Crystal record: ZrSnPtS6 (P3m1)

ZrSnPtS6 was modelled from HfSnPtS6 (P3m1; itself made from PtS2 by substitution) by replacing Hf by Zr.

How was it computed?
Structure relaxed by r2SCAN+D3(BJ) in our DFT code. Relaxed separately: the hybrid HSE06+D3(BJ) (VASP) and rVV10 (our DFT code).

Computing times, on virtual CPUs of a shared AMD EPYC server
Method | k-points | One run
r2SCAN+D3(BJ) (our DFT code) | 9×9×2 | 65 s on 1 CPU
rVV10 (our DFT code) | 9×9×2 | 33 s on 1 CPU
r2SCAN-L (VASP) | 9×9×2 | not given
r2SCAN (VASP) | 9×9×2 | not given
LC-ωPBE (our DFT code) | 5×5×1 | 78 s on 1 CPU
HSE06+D3(BJ) (VASP) | 8×8×2 | not given
One run is the wall time to compute the 9-atom cell from scratch, at fixed geometry with those k-points, plus any analysis of its bands, orbitals and charges, which differs between methods. HSE06+D3(BJ) (VASP) takes its exact exchange from every second k-point along each axis.

Spin-orbit coupling is left out of the properties listed below, though the crystal holds Pt. The formation energy's elemental references include the S8 molecule. HSE06+D3(BJ) (VASP): In tests on layered crystals, this functional made a layer's own lattice about 1% too small, and put the layers about 3% too close.

Where are the atoms?
The crystal is trigonal (P3m1). Its primitive cell in extended XYZ format, in Å:
9
Lattice="3.6196 0 0 -1.8098 3.1347 0 0 0 16.9502" pbc="T T T"
S 1.81 1.045 4.476
S 0 2.09 1.606
S 1.81 1.045 9.69
S 0 2.09 6.852
S 1.81 1.045 15.605
S 0 2.09 12.621
Sn 0 0 0.13
Zr 0 0 11.156
Pt 0 0 5.663

What does the calculation predict?
Property | r2SCAN+D3(BJ) | HSE06+D3(BJ) | rVV10
Band gap (eV) | 0.86 | 1.05 | 0.51
Formation energy (eV/atom) | −0.993 | −0.979 | −0.884
Volume per atom (Å³) | 21.37 | 20.02 | 21.90
Bulk modulus (GPa) | n/a | n/a | 43
Harmonic-mean electron mass (m_e) | 0.593 | n/a | 0.547

In r2SCAN+D3(BJ) the gap is indirect; the valence edge is mainly S p; the conduction edge is mainly Zr d and S p. LC-ωPBE typically makes a semiconductor's gap 4.5 eV too wide. The hybrid LC-ωPBE in our DFT code disagrees on the band gap, giving 5.80 eV.

What is known of its stability?
At 0 K, r2SCAN+D3(BJ) finds no imaginary vibration at the zone centre.